Relaxed structures: Pt2S3Se

In Pt2S3Se, a fraction x of the Se atoms was replaced by Te. Every composition used one cell of 12 atoms with 2 of these sites, and the atoms and the lattice relaxed.

Pt2S3Se (Pm), relaxed in r2SCAN+D3(BJ) (VASP):
{"group": "Pm", "cell": {"a": 5.145, "b": 3.592, "c": 6.224, "beta": 90.09}, "sites": [["Pt", "1a", 0.0029, 0, 0.4967], ["Pt", "1b", 0.0053, 0.5, 0.0034], ["S", "1a", 0.2467, 0, 0.1669], ["S", "1b", 0.2323, 0.5, 0.6671], ["S", "1b", 0.7713, 0.5, 0.3317], ["Se", "1a", 0.7416, 0, 0.8342]]}

Pt2S3Se (Pm), relaxed in rev-vdW-DF2 (VASP):
{"group": "Pm", "cell": {"a": 4.937, "b": 3.631, "c": 6.293, "beta": 90.11}, "sites": [["Pt", "1a", 0.0032, 0, 0.4965], ["Pt", "1b", 0.0056, 0.5, 0.0037], ["S", "1a", 0.2578, 0, 0.1665], ["S", "1b", 0.2411, 0.5, 0.6674], ["S", "1b", 0.7622, 0.5, 0.3315], ["Se", "1a", 0.7301, 0, 0.8343]]}

Pt4S6TeSe (Cm), relaxed in rev-vdW-DF2 (VASP):
{"group": "Cm", "cell": {"a": 9.983, "b": 7.328, "c": 8.067, "beta": 127.98}, "sites": [["Pt", "2a", 0.2442, 0, 0.4932], ["Pt", "2a", 0.246, 0.5, 0.4964], ["Pt", "4b", 0.4987, 0.2522, 0.0057], ["S", "2a", 0.4464, 0.5, 0.1669], ["S", "2a", 0.4568, 0, 0.1661], ["S", "4b", 0.2172, 0.248, 0.6679], ["S", "4b", 0.2795, 0.2492, 0.3301], ["Se", "2a", 0.0485, 0, 0.8353], ["Te", "2a", 0.0671, 0.5, 0.8346]]}

Pt2S3Te (Pm), relaxed in r2SCAN+D3(BJ) (VASP):
{"group": "Pm", "cell": {"a": 5.19, "b": 3.663, "c": 6.355, "beta": 90.26}, "sites": [["Pt", "1a", 0.0061, 0, 0.4938], ["Pt", "1b", 0.0099, 0.5, 0.0074], ["S", "1a", 0.2593, 0, 0.1663], ["S", "1b", 0.2206, 0.5, 0.668], ["S", "1b", 0.7865, 0.5, 0.3296], ["Te", "1a", 0.7176, 0, 0.8349]]}

Pt2S3Te (Pm), relaxed in rev-vdW-DF2 (VASP):
{"group": "Pm", "cell": {"a": 4.995, "b": 3.701, "c": 6.429, "beta": 90.36}, "sites": [["Pt", "1a", 0.0064, 0, 0.4935], ["Pt", "1b", 0.0109, 0.5, 0.0078], ["S", "1a", 0.2708, 0, 0.1656], ["S", "1b", 0.2277, 0.5, 0.6685], ["S", "1b", 0.7784, 0.5, 0.3291], ["Te", "1a", 0.7058, 0, 0.8355]]}
